Relaxed structures: CrRu3

In CrRu3, every Cr atom was replaced by Ti, V, Mn or W. Each began in the structure of CrRu3, and the atoms and the lattice relaxed within its symmetry.

CrRu3 (Imm2), relaxed in r2SCAN (VASP):
{"group": "Imm2", "cell": {"a": 2.682, "b": 8.432, "c": 4.623}, "sites": [["Cr", "2a", 0, 0, 0.0002], ["Ru", "2b", 0, 0.5, 0.0092], ["Ru", "4d", 0, 0.254, 0.67]]}

CrRu3 (Imm2), relaxed in PBEsol (VASP):
{"group": "Imm2", "cell": {"a": 2.666, "b": 8.395, "c": 4.599}, "sites": [["Cr", "2a", 0, 0, 0.0008], ["Ru", "2b", 0, 0.5, 0.0081], ["Ru", "4d", 0, 0.2534, 0.6703]]}

CrRu3 (Imm2), relaxed in mBEEF (VASP):
{"group": "Imm2", "cell": {"a": 2.661, "b": 8.369, "c": 4.588}, "sites": [["Cr", "2a", 0, 0, 0.0004], ["Ru", "2b", 0, 0.5, 0.0087], ["Ru", "4d", 0, 0.2536, 0.6702]]}

TiRu3 (Imm2), relaxed in PBEsol (VASP):
{"group": "Imm2", "cell": {"a": 2.737, "b": 8.63, "c": 4.653}, "sites": [["Ru", "2b", 0, 0.5, 0.9999], ["Ru", "4d", 0, 0.2468, 0.3263], ["Ti", "2a", 0, 0, 0.9981]]}

TiRu3 (Imm2), relaxed in mBEEF (VASP):
{"group": "Imm2", "cell": {"a": 2.748, "b": 8.646, "c": 4.637}, "sites": [["Ru", "2b", 0, 0.5, 0.9996], ["Ru", "4d", 0, 0.2452, 0.6734], ["Ti", "2a", 0, 0, 0.003]]}

VRu3 (Imm2), relaxed in PBEsol (VASP):
{"group": "Imm2", "cell": {"a": 2.685, "b": 8.499, "c": 4.637}, "sites": [["Ru", "2b", 0, 0.5, 0.0058], ["Ru", "4d", 0, 0.251, 0.6732], ["V", "2a", 0, 0, 0.9974]]}

VRu3 (Imm2), relaxed in mBEEF (VASP):
{"group": "Imm2", "cell": {"a": 2.684, "b": 8.508, "c": 4.632}, "sites": [["Ru", "2b", 0, 0.5, 0.0042], ["Ru", "4d", 0, 0.2494, 0.6739], ["V", "2a", 0, 0, 0.9975]]}

WRu3 (Imm2), relaxed in PBEsol (VASP):
{"group": "Imm2", "cell": {"a": 2.732, "b": 8.64, "c": 4.716}, "sites": [["Ru", "2b", 0, 0.5, 0.0054], ["Ru", "4d", 0, 0.2489, 0.6716], ["W", "2a", 0, 0, 0.0009]]}

WRu3 (Imm2), relaxed in mBEEF (VASP):
{"group": "Imm2", "cell": {"a": 2.722, "b": 8.61, "c": 4.701}, "sites": [["Ru", "2b", 0, 0.5, 0.0056], ["Ru", "4d", 0, 0.2491, 0.6719], ["W", "2a", 0, 0, 0.0002]]}

TiRu3 (Imm2), held on the lattice of CrRu3, relaxed in r2SCAN (VASP):
{"group": "Imm2", "cell": {"a": 2.682, "b": 8.431, "c": 4.624}, "sites": [["Ru", "2b", 0, 0.5, 0.9992], ["Ru", "4d", 0, 0.2487, 0.3253], ["Ti", "2a", 0, 0, 0.0006]]}

TiRu3 (Imm2), held on the lattice of CrRu3, relaxed in PBEsol (VASP):
{"group": "Imm2", "cell": {"a": 2.666, "b": 8.395, "c": 4.599}, "sites": [["Ru", "2b", 0, 0.5, 0.0002], ["Ru", "4d", 0, 0.2484, 0.6746], ["Ti", "2a", 0, 0, 0]]}

TiRu3 (Imm2), held on the lattice of CrRu3, relaxed in mBEEF (VASP):
{"group": "Imm2", "cell": {"a": 2.661, "b": 8.369, "c": 4.587}, "sites": [["Ru", "2b", 0, 0.5, 0.9996], ["Ru", "4d", 0, 0.2475, 0.6746], ["Ti", "2a", 0, 0, 0.0007]]}
